Relaxed structures: MgZnIn4Se8

In MgZnIn4Se8, every In atom was replaced by Al or Bi. Each began in the structure of MgZnIn4Se8, and the atoms and the lattice relaxed within its symmetry.

MgZnIn4Se8 (R3m), relaxed in HSE06:
{"group": "R3m", "cell": {"a": 7.993, "c": 19.406}, "sites": [["In", "3a", 0, 0, 0.7615], ["In", "9b", 0.0088, 0.5044, 0.8818], ["Mg", "3a", 0, 0, 0.0009], ["Se", "3a", 0, 0, 0.1351], ["Se", "3a", 0, 0, 0.6244], ["Se", "9b", 0.0317, 0.5159, 0.1312], ["Se", "9b", 0.1788, 0.3576, 0.9632], ["Zn", "3a", 0, 0, 0.3735]]}

MgZnAl4Se8 (R3m), relaxed in PBEsol:
{"group": "R3m", "cell": {"a": 7.545, "c": 18.464}, "sites": [["Al", "3a", 0, 0, 0.7613], ["Al", "9b", 0.0105, 0.5052, 0.8815], ["Mg", "3a", 0, 0, 0.0009], ["Se", "3a", 0, 0, 0.1384], ["Se", "3a", 0, 0, 0.6249], ["Se", "9b", 0.024, 0.512, 0.1348], ["Se", "9b", 0.1805, 0.3611, 0.9578], ["Zn", "3a", 0, 0, 0.3757]]}

MgZnAl4Se8 (R3m), relaxed in r2SCAN:
{"group": "R3m", "cell": {"a": 7.57, "c": 18.538}, "sites": [["Al", "3a", 0, 0, 0.7611], ["Al", "9b", 0.0113, 0.5056, 0.8816], ["Mg", "3a", 0, 0, 0.0011], ["Se", "3a", 0, 0, 0.1384], ["Se", "3a", 0, 0, 0.6252], ["Se", "9b", 0.0218, 0.5109, 0.1349], ["Se", "9b", 0.18, 0.36, 0.9575], ["Zn", "3a", 0, 0, 0.3756]]}

MgZnBi4Se8 (R3m), relaxed in PBEsol:
{"group": "R3m", "cell": {"a": 8.366, "c": 19.816}, "sites": [["Bi", "3a", 0, 0, 0.7707], ["Bi", "9b", 0.0024, 0.5012, 0.8817], ["Mg", "3a", 0, 0, 0.0003], ["Se", "3a", 0, 0, 0.133], ["Se", "3a", 0, 0, 0.6326], ["Se", "9b", 0.0497, 0.5248, 0.1217], ["Se", "9b", 0.1765, 0.353, 0.9683], ["Zn", "3a", 0, 0, 0.3721]]}

MgZnBi4Se8 (R3m), relaxed in r2SCAN:
{"group": "R3m", "cell": {"a": 8.43, "c": 19.989}, "sites": [["Bi", "3a", 0, 0, 0.7683], ["Bi", "9b", 0.0042, 0.5021, 0.8817], ["Mg", "3a", 0, 0, 0.0003], ["Se", "3a", 0, 0, 0.1325], ["Se", "3a", 0, 0, 0.6316], ["Se", "9b", 0.0473, 0.5237, 0.1229], ["Se", "9b", 0.1757, 0.3514, 0.9676], ["Zn", "3a", 0, 0, 0.3742]]}

MgZnBi4Se8 (R3m), held on the lattice of MgZnIn4Se8, relaxed in HSE06:
{"group": "R3m", "cell": {"a": 7.993, "c": 19.407}, "sites": [["Bi", "3a", 0, 0, 0.8406], ["Bi", "9b", 0.1775, 0.3551, 0.2092], ["Mg", "3a", 0, 0, 0.0117], ["Se", "3a", 0, 0, 0.1354], ["Se", "3a", 0, 0, 0.6364], ["Se", "9b", 0.0164, 0.5082, 0.111], ["Se", "9b", 0.1697, 0.3394, 0.9613], ["Zn", "3a", 0, 0, 0.3551]]}

MgZnBi4Se8 (R3m), held on the lattice of MgZnIn4Se8, relaxed in PBEsol:
{"group": "R3m", "cell": {"a": 7.964, "c": 19.301}, "sites": [["Bi", "3a", 0, 0, 0.8432], ["Bi", "9b", 0.1791, 0.3583, 0.2086], ["Mg", "3a", 0, 0, 0.0122], ["Se", "3a", 0, 0, 0.1366], ["Se", "3a", 0, 0, 0.6393], ["Se", "9b", 0.0155, 0.5078, 0.1084], ["Se", "9b", 0.1703, 0.3405, 0.9613], ["Zn", "3a", 0, 0, 0.3576]]}

MgZnBi4Se8 (R3m), held on the lattice of MgZnIn4Se8, relaxed in r2SCAN:
{"group": "R3m", "cell": {"a": 7.998, "c": 19.403}, "sites": [["Bi", "3a", 0, 0, 0.8402], ["Bi", "9b", 0.1773, 0.3546, 0.2093], ["Mg", "3a", 0, 0, 0.0108], ["Se", "3a", 0, 0, 0.1345], ["Se", "3a", 0, 0, 0.637], ["Se", "9b", 0.0169, 0.5085, 0.1102], ["Se", "9b", 0.1702, 0.3404, 0.962], ["Zn", "3a", 0, 0, 0.3565]]}
